Relaxed structures: CdC6

Hydrostatic pressure was applied to CdC6. The atoms and the lattice relaxed at each pressure.

CdC6 (P6/mmm), at 1.5 GPa, relaxed in PBE (VASP) (doubtful: the k-mesh, or the interpolation on it, may be too coarse):
{"group": "P6/mmm", "cell": {"a": 4.261, "c": 6.87}, "sites": [["C", "6k", 0, 0.3328, 0.5], ["Cd", "1a", 0, 0, 0]]}

CdC6 (P6/mmm), at 3 GPa, relaxed in PBE (VASP):
{"group": "P6/mmm", "cell": {"a": 4.253, "c": 6.405}, "sites": [["C", "6k", 0, 0.333, 0.5], ["Cd", "1a", 0, 0, 0]]}

CdC6 (P6/mmm), at 4.5 GPa, relaxed in PBE (VASP):
{"group": "P6/mmm", "cell": {"a": 4.247, "c": 6.076}, "sites": [["C", "6k", 0, 0.3334, 0.5], ["Cd", "1a", 0, 0, 0]]}

CdC6 (P6/mmm), at 6 GPa, relaxed in PBE (VASP):
{"group": "P6/mmm", "cell": {"a": 4.239, "c": 5.905}, "sites": [["C", "6k", 0, 0.3335, 0.5], ["Cd", "1a", 0, 0, 0]]}
